Computed properties of Ru2P (Fm-3m)

This crystal was built from Ir2P (Fm-3m) by replacing Ir by Ru.

The geometry is from PBE (GPAW, 650 eV cutoff) under symmetry constraints. Values from the machine-learned potential PET-OMat-S, r2SCAN (VASP) and optB86b-vdW (VASP) follow a separate relaxation.

Computing times, on virtual CPUs of a shared server
Method | k-points | One run
PBE (GPAW) | 12×12×12 | 54 s on 2 CPUs
optB86b-vdW (VASP) | 12×12×12 | not given
r2SCAN (VASP) | 12×12×12 | not given
PET-OMat-S | n/a | under 1 s on 1 CPU
One run is the wall time to compute the 3-atom cell from scratch, at fixed geometry with those k-points, plus any analysis of its bands, orbitals and charges, which differs between methods.

The density of states is a broadened average over interpolated bands, and can be 20% or more from the value at the Fermi level itself. PBE: This metal's shear constants change too much with the k-mesh or smearing to give. The formation energy's elemental references include orthorhombic P. The Fermi velocity is from interpolated bands, which at times puts it 10 to 20% too low.

The crystal is cubic (Fm-3m). Its primitive cell in extended XYZ format, in Å:
3
Lattice="0 2.7748 2.7748 2.7748 0 2.7748 2.7748 2.7748 0" pbc="T T T"
P 0 0 0
Ru 1.387 1.387 1.387
Ru 4.162 4.162 4.162

Property | PBE | PET-OMat-S | r2SCAN | optB86b-vdW
Formation energy (eV/atom) | −0.304 | −0.315 | −0.357 | −0.249
Volume per atom (Å³) | 14.24 | 14.18 | 13.96 | 14.08
Bulk modulus (GPa) | 243 | 232 | n/a | 257
Density of states at E_F (states/eV per atom) | 1.29 | n/a | 1.22 | 1.26
Highest phonon at Γ (cm⁻¹) | 352 | 353 | 358 | 361
Mean Fermi velocity (10⁵ m/s) | 4.8 | n/a | 5.0 | 4.9

It has no band gap in PBE, and the states at the Fermi level are mainly Ru d.

At 0 K, PBE finds no imaginary vibration at the zone centre.